Trigonal CrMnO3 from first principles

This crystal was built from CrFeO3 (R-3; itself made from Fe2O3 by substitution) by replacing Fe by Mn.

How was it computed?
VASP relaxed the cell in PBE, with PBE PAW potentials (O, Cr_pv, Mn_pv), a 520 eV cutoff, Gaussian smearing of 0.1 eV. A copy was also relaxed with the machine-learned potential MACE-MPA-0.

Computing times, on virtual CPUs of a shared server
Method | k-points | One run
PBE (VASP) | 8×8×8 | 3.2 min on 6 CPUs
MACE-MPA-0 | n/a | under 1 s on 1 CPU
One run is the wall time to compute the 10-atom cell from scratch, at fixed geometry with those k-points, plus any analysis of its bands, orbitals and charges, which differs between methods.

A machine-learned potential finds that this structure, once disturbed, distorts and gains at least 28 meV per atom. The density of states is a broadened average over interpolated bands, and can be 20% or more from the value at the Fermi level itself. PBE often misses the gap of magnetic compounds like this one. The formation energy's elemental references include antiferromagnetic fcc Mn. Bulk CrMnO3 was computed with one antiparallel order, which can lower its symmetry. At its relaxed geometry under PBE, the parallel order ends about 20 meV per magnetic atom higher, and no other order was tried.

Where are the atoms?
data_CrMnO3
_symmetry_space_group_name_H-M 'R-3'
_symmetry_Int_Tables_number 148
_cell_length_a 5.039
_cell_length_b 5.039
_cell_length_c 13.532
_cell_angle_alpha 90
_cell_angle_beta 90
_cell_angle_gamma 120
loop_
_atom_site_label
_atom_site_fract_x
_atom_site_fract_y
_atom_site_fract_z
O1 0.3079 0.0021 0.2486
Cr1 0 0 0.1541
Mn1 0 0 0.3513

What does the calculation predict?
Formation energy (eV/atom): PBE gives −1.775
Spin moment per atom (μB): PBE gives 0.20
Volume per atom (Å³): PBE gives 9.92, MACE-MPA-0 gives 10.57
Density of states at E_F (states/eV per atom): PBE gives 0.57

It has no band gap in PBE.

What is known of its stability?
At 0 K, MACE-MPA-0 finds it unstable against strain.